Relaxed structures from a DFT study of H on N's site in AlN (P63mc); neutral, H relaxed off the site, like an interstitial beside a vacancy

They can include metastable forms, forms that only their symmetry keeps from distorting, and reference structures, such as a clean host or a free molecule. Many lattices were held, and may come from another functional.

A supercell with the defect (36 Al, 1 H and 35 N atoms), relaxed in r2SCAN:
72
Lattice="9.3154 0 0 4.6577 8.0673 0 0 0 9.952" pbc="T T T"
Al 9.277 1.77 0.001
Al 4.651 4.478 0.022
Al 7.764 4.475 0.023
Al 6.205 7.175 0.023
Al 9.317 7.172 0.007
N 3.174 1.767 1.861
N 6.221 1.797 1.894
N 4.648 4.476 1.919
N 7.79 4.463 1.923
N 10.88 4.554 1.861
N 6.207 7.204 1.923
N 9.32 7.174 1.906
N 12.43 7.178 1.895
Al 7.786 0.91 2.434
Al 4.683 0.891 2.491
Al 1.611 0.952 2.541
Al 3.051 3.554 2.494
Al 6.211 3.587 2.499
Al 9.393 3.608 2.541
Al 4.659 6.275 2.499
Al 7.77 6.278 2.502
Al 10.876 6.299 2.491
H 10.567 2.515 2.86
N 1.561 0.857 4.442
N 4.666 0.897 4.392
N 7.79 0.912 4.353
N 3.094 3.579 4.401
N 6.204 3.589 4.396
N 9.286 3.612 4.442
N 4.658 6.268 4.396
N 7.761 6.274 4.399
N 10.873 6.281 4.392
Al 3.109 1.787 4.996
Al 6.222 1.797 4.966
Al 9.333 1.803 4.988
Al 4.646 4.475 4.978
Al 7.743 4.491 5.004
Al 10.865 4.487 4.996
Al 6.209 7.149 5.004
Al 9.314 7.17 4.981
Al 12.43 7.178 4.966
N 3.104 1.789 6.892
N 6.213 1.793 6.867
N 9.312 1.791 6.887
N 4.653 4.479 6.88
N 7.754 4.484 6.903
N 10.864 4.482 6.892
N 6.208 7.162 6.903
N 9.309 7.167 6.877
N 12.423 7.173 6.867
Al 1.547 0.893 7.473
Al 4.662 0.892 7.459
Al 7.758 0.893 7.457
Al 3.104 3.585 7.472
Al 6.203 3.585 7.476
Al 9.309 3.582 7.473
Al 4.654 6.269 7.476
Al 7.761 6.273 7.49
Al 10.866 6.281 7.459
N 4.661 0.889 9.349
N 10.863 6.281 9.349
N 1.539 0.901 9.384
N 7.74 0.883 9.352
N 3.104 3.585 9.365
N 6.207 3.585 9.376
N 9.313 3.571 9.385
N 4.656 6.272 9.376
N 7.76 6.273 9.39
Al 3.116 1.789 9.942
Al 10.87 4.493 9.943
Al 6.198 1.793 9.951
Al 12.414 7.161 9.951

A supercell with the defect (96 Al, 1 H and 95 N atoms), relaxed in r2SCAN:
192
Lattice="12.4205 0 0 6.2102 10.7565 0 0 0 14.928" pbc="T T T"
Al 6.209 1.791 0.005
Al 9.303 1.794 -0.001
Al 12.381 1.769 0.004
Al 4.651 4.478 0.019
Al 7.762 4.482 0.012
Al 10.874 4.474 0.022
Al 6.21 7.17 0.012
Al 9.315 7.171 0.013
Al 12.422 7.172 0.008
Al 15.524 7.17 0.005
Al 17.073 9.848 -0.001
Al 7.759 9.869 0.022
Al 10.869 9.861 0.008
Al 13.971 9.859 0.005
N 3.175 1.765 1.861
N 6.228 1.792 1.904
N 9.313 1.797 1.895
N 4.64 4.471 1.916
N 7.768 4.481 1.91
N 10.902 4.457 1.923
N 13.984 4.556 1.862
N 6.213 7.175 1.91
N 9.318 7.172 1.912
N 12.419 7.179 1.907
N 15.534 7.187 1.904
N 7.759 9.901 1.923
N 10.874 9.854 1.907
N 13.975 9.861 1.905
N 17.08 9.855 1.895
Al 10.88 0.903 2.435
Al 4.687 0.888 2.492
Al 7.77 0.895 2.496
Al 1.612 0.955 2.543
Al 3.049 3.553 2.495
Al 6.203 3.586 2.494
Al 9.326 3.585 2.5
Al 12.501 3.609 2.545
Al 4.654 6.268 2.494
Al 7.764 6.275 2.5
Al 10.876 6.272 2.5
Al 13.981 6.304 2.492
Al 6.215 8.973 2.5
Al 9.317 8.972 2.5
Al 12.423 8.965 2.498
Al 15.528 8.97 2.496
H 13.672 2.516 2.863
N 1.562 0.858 4.444
N 4.664 0.895 4.395
N 7.773 0.899 4.394
N 10.895 0.912 4.353
N 3.096 3.58 4.402
N 6.208 3.584 4.395
N 9.311 3.59 4.396
N 12.392 3.614 4.445
N 4.655 6.273 4.395
N 7.762 6.274 4.398
N 10.866 6.281 4.398
N 13.975 6.281 4.395
N 6.212 8.958 4.396
N 9.319 8.959 4.398
N 12.425 8.966 4.397
N 15.533 8.972 4.394
Al 3.11 1.788 4.999
Al 6.215 1.793 4.984
Al 9.328 1.797 4.972
Al 12.437 1.803 4.991
Al 4.65 4.478 4.978
Al 7.756 4.481 4.984
Al 10.849 4.496 5.004
Al 13.972 4.488 4.999
Al 6.206 7.166 4.984
Al 9.314 7.17 4.987
Al 12.421 7.173 4.987
Al 15.528 7.175 4.984
Al 7.765 9.836 5.003
Al 10.869 9.859 4.987
Al 13.977 9.862 4.984
Al 17.088 9.869 4.972
N 3.108 1.791 6.894
N 6.212 1.791 6.883
N 9.322 1.792 6.874
N 12.42 1.793 6.889
N 4.655 4.48 6.881
N 7.759 4.481 6.884
N 10.858 4.487 6.899
N 13.973 4.485 6.894
N 6.208 7.168 6.884
N 9.313 7.17 6.886
N 12.419 7.171 6.886
N 15.525 7.173 6.883
N 7.763 9.848 6.899
N 10.867 9.858 6.886
N 13.974 9.86 6.881
N 17.081 9.866 6.874
Al 1.553 0.891 7.473
Al 4.661 0.895 7.476
Al 7.767 0.897 7.467
Al 10.87 0.898 7.475
Al 3.105 3.585 7.477
Al 6.208 3.586 7.47
Al 9.311 3.585 7.475
Al 12.416 3.589 7.473
Al 4.656 6.272 7.47
Al 7.761 6.274 7.474
Al 10.865 6.278 7.48
Al 13.973 6.278 7.476
Al 6.208 8.96 7.475
Al 9.317 8.96 7.48
Al 12.421 8.964 7.472
Al 15.528 8.967 7.467
N 1.552 0.895 9.373
N 4.658 0.895 9.374
N 7.764 0.897 9.366
N 10.866 0.896 9.373
N 3.104 3.585 9.375
N 6.209 3.586 9.369
N 9.313 3.585 9.373
N 12.419 3.585 9.373
N 4.658 6.274 9.369
N 7.763 6.275 9.374
N 10.866 6.276 9.378
N 13.972 6.276 9.374
N 6.208 8.962 9.373
N 9.316 8.962 9.377
N 12.421 8.964 9.37
N 15.527 8.965 9.366
Al 3.103 1.791 9.96
Al 6.211 1.794 9.957
Al 9.312 1.793 9.959
Al 12.42 1.792 9.958
Al 4.657 4.482 9.96
Al 7.76 4.481 9.962
Al 10.866 4.481 9.962
Al 13.971 4.481 9.96
Al 6.209 7.169 9.962
Al 9.314 7.17 9.967
Al 12.418 7.172 9.961
Al 15.527 7.171 9.957
Al 7.761 9.859 9.962
Al 10.868 9.858 9.961
Al 13.973 9.86 9.955
Al 17.077 9.857 9.959
N 3.101 1.789 11.861
N 6.21 1.794 11.854
N 9.31 1.794 11.856
N 12.415 1.789 11.859
N 4.657 4.481 11.857
N 7.761 4.481 11.861
N 10.868 4.479 11.863
N 13.968 4.479 11.861
N 6.209 7.169 11.861
N 9.314 7.17 11.867
N 12.416 7.171 11.858
N 15.527 7.17 11.854
N 7.761 9.861 11.863
N 10.865 9.856 11.858
N 13.971 9.859 11.854
N 17.077 9.855 11.856
Al 1.547 0.897 12.449
Al 4.66 0.893 12.439
Al 7.759 0.895 12.444
Al 10.86 0.892 12.432
Al 3.105 3.586 12.444
Al 9.314 3.587 12.45
Al 12.419 3.58 12.449
Al 13.972 6.278 12.439
Al 6.211 8.962 12.45
Al 12.419 8.963 12.447
Al 15.522 8.961 12.444
Al 6.208 3.585 12.45
Al 4.657 6.273 12.45
Al 7.761 6.274 12.453
Al 10.868 6.272 12.454
Al 9.313 8.964 12.454
N 4.665 0.89 14.329
N 7.758 0.894 14.341
N 10.844 0.882 14.329
N 3.105 3.585 14.337
N 6.209 3.586 14.35
N 9.318 3.588 14.35
N 4.658 6.273 14.35
N 13.971 6.284 14.329
N 6.213 8.965 14.35
N 12.419 8.963 14.345
N 15.522 8.961 14.341
N 1.54 0.904 14.359
N 12.421 3.57 14.36
N 7.763 6.275 14.351
N 10.869 6.268 14.355
N 9.311 8.968 14.355
Al 3.118 1.79 14.92
Al 13.977 4.495 14.92

A supercell with the defect (36 Al, 1 H and 35 N atoms), relaxed in HSE06 with r2SCAN's correction to the forces for the k-mesh:
72
Lattice="9.3133 0 0 4.6567 8.0656 0 0 0 9.9491" pbc="T T T"
Al 6.198 1.792 0
Al 9.274 1.769 0.001
Al 4.651 4.477 0.023
Al 7.763 4.473 0.024
Al 6.203 7.174 0.024
Al 9.315 7.171 0.008
Al 12.412 7.159 0
N 3.17 1.765 1.862
N 6.218 1.795 1.895
N 4.646 4.473 1.92
N 7.786 4.459 1.924
N 10.876 4.55 1.862
N 6.204 7.2 1.924
N 9.316 7.17 1.907
N 12.425 7.174 1.895
Al 7.787 0.91 2.433
Al 1.615 0.948 2.544
Al 4.683 0.891 2.491
Al 3.052 3.554 2.494
Al 6.21 3.585 2.499
Al 9.39 3.614 2.545
Al 4.658 6.274 2.499
Al 7.768 6.277 2.503
Al 10.874 6.298 2.491
H 10.559 2.512 2.868
N 1.564 0.858 4.443
N 4.668 0.899 4.392
N 7.792 0.915 4.352
N 3.096 3.58 4.401
N 6.206 3.59 4.396
N 9.286 3.615 4.443
N 4.659 6.268 4.396
N 7.762 6.275 4.399
N 10.873 6.282 4.392
Al 3.108 1.787 4.995
Al 6.221 1.797 4.965
Al 9.332 1.803 4.987
Al 4.645 4.474 4.977
Al 7.741 4.491 5.005
Al 10.864 4.487 4.996
Al 6.208 7.147 5.005
Al 9.313 7.169 4.981
Al 12.428 7.178 4.965
N 3.101 1.787 6.891
N 6.209 1.791 6.866
N 9.308 1.788 6.886
N 4.65 4.476 6.88
N 7.75 4.481 6.903
N 10.86 4.479 6.892
N 6.204 7.158 6.903
N 9.304 7.163 6.877
N 12.418 7.169 6.865
Al 1.547 0.892 7.471
Al 4.661 0.891 7.458
Al 7.756 0.893 7.455
Al 3.104 3.584 7.471
Al 6.202 3.584 7.475
Al 9.307 3.582 7.471
Al 4.652 6.267 7.475
Al 7.759 6.272 7.49
Al 10.864 6.279 7.458
N 4.662 0.891 9.348
N 7.74 0.885 9.349
N 10.864 6.281 9.348
N 1.54 0.903 9.383
N 3.106 3.586 9.364
N 6.208 3.587 9.375
N 9.313 3.571 9.383
N 4.658 6.273 9.375
N 7.76 6.273 9.389
Al 3.115 1.788 9.94
Al 10.868 4.492 9.94

A supercell with the defect (36 Al, 1 H and 35 N atoms), relaxed in PBEsol with r2SCAN's correction to the forces for the k-mesh:
72
Lattice="9.3391 0 0 4.6695 8.0879 0 0 0 9.9644" pbc="T T T"
Al 6.216 1.798 -0.001
Al 9.307 1.778 0.004
Al 4.662 4.489 0.024
Al 7.783 4.486 0.023
Al 6.22 7.193 0.023
Al 9.342 7.191 0.007
Al 12.448 7.18 0
N 3.179 1.766 1.862
N 6.238 1.799 1.9
N 4.653 4.482 1.925
N 7.805 4.471 1.927
N 10.903 4.564 1.862
N 6.219 7.218 1.927
N 9.341 7.189 1.91
N 12.46 7.196 1.9
Al 7.814 0.916 2.441
Al 4.696 0.892 2.494
Al 1.611 0.952 2.541
Al 3.052 3.559 2.497
Al 6.225 3.596 2.502
Al 9.413 3.615 2.542
Al 4.67 6.288 2.502
Al 7.788 6.293 2.504
Al 10.903 6.316 2.494
H 10.621 2.536 2.904
N 1.566 0.859 4.449
N 4.68 0.902 4.399
N 7.813 0.917 4.362
N 3.103 3.59 4.409
N 6.221 3.6 4.403
N 9.309 3.625 4.449
N 4.672 6.285 4.403
N 7.783 6.292 4.405
N 10.903 6.3 4.399
Al 3.115 1.791 5
Al 6.238 1.802 4.973
Al 9.358 1.808 4.993
Al 4.657 4.486 4.984
Al 7.76 4.504 5.011
Al 10.892 4.498 5
Al 6.224 7.165 5.011
Al 9.337 7.188 4.986
Al 12.462 7.198 4.973
N 3.108 1.79 6.901
N 6.227 1.795 6.878
N 9.334 1.793 6.897
N 4.662 4.488 6.89
N 7.77 4.493 6.915
N 10.888 4.491 6.902
N 6.221 7.176 6.915
N 9.329 7.182 6.887
N 12.452 7.19 6.877
Al 1.551 0.894 7.481
Al 4.674 0.893 7.467
Al 7.779 0.896 7.468
Al 3.111 3.593 7.479
Al 6.217 3.593 7.486
Al 9.332 3.591 7.481
Al 4.665 6.283 7.486
Al 7.78 6.289 7.5
Al 10.894 6.297 7.467
N 1.547 0.905 9.397
N 4.678 0.894 9.361
N 7.766 0.89 9.369
N 3.114 3.596 9.377
N 6.225 3.597 9.39
N 9.339 3.583 9.398
N 4.671 6.289 9.39
N 7.783 6.291 9.405
N 10.895 6.301 9.361
Al 3.125 1.793 9.952
Al 10.898 4.506 9.952
